Crystal record: V5CuOs4 (P4/mmm)

This crystal was derived from V5MnFe4 (P4/mmm) by replacing Mn by Cu, then replacing Fe by Os.

How was it computed?
Structure relaxed by PBEsol in our DFT code. Relaxed separately: the machine-learned potential PET-OMat-S and r2SCAN (our DFT code).

Computing times, on virtual CPUs of a shared AMD EPYC server
Method | k-points | One run
PBEsol (our DFT code) | 11×11×2 | 32 s on 1 CPU
r2SCAN (our DFT code) | 11×11×2 | 35 s on 1 CPU
r2SCAN-L (VASP) | 11×11×2 | not given
PET-OMat-S | n/a | under 1 s on 1 CPU
One run is the wall time to compute the 10-atom cell from scratch, at fixed geometry with those k-points, plus any analysis of its bands, orbitals and charges, which differs between methods.

The density of states is a broadened average over interpolated bands, and can be 20% or more from the value at the Fermi level itself.

Where are the atoms?
{"space_group": "P4/mmm (No. 123)", "abc_angstrom": [2.997, 2.997, 14.626], "angles": [90, 90, 90], "sites": [["V", "1a", 0, 0, 0], ["V", "2g", 0, 0, 0.2031], ["V", "2g", 0, 0, 0.405], ["Cu", "1d", 0.5, 0.5, 0.5], ["Os", "2h", 0.5, 0.5, 0.1025], ["Os", "2h", 0.5, 0.5, 0.3076]]}

What is known of its stability?
At 0 K, PBEsol finds no imaginary vibration at the zone centre.

What does the calculation predict?
Property | PBEsol | PET-OMat-S | r2SCAN
Formation energy (eV/atom) | −0.141 | −0.166 | −0.207
Volume per atom (Å³) | 13.14 | 13.62 | 13.32
Bulk modulus (GPa) | 281 | 241 | 278
Density of states at E_F (states/eV per atom) | 1.25 | n/a | 1.21
Shear modulus (GPa) | 100 | 93 | 104
Debye temperature from elasticity (K) | 384 | 373 | 392
Highest phonon at Γ (cm⁻¹) | 288 | 280 | 297

It has no band gap in PBEsol, and the states at the Fermi level are mainly V d. The hybrid HSE06 in our DFT code has no result, as its electronic state failed the program's own checks. The hybrid HISS in our DFT code has no result, as its electronic state failed the program's own checks.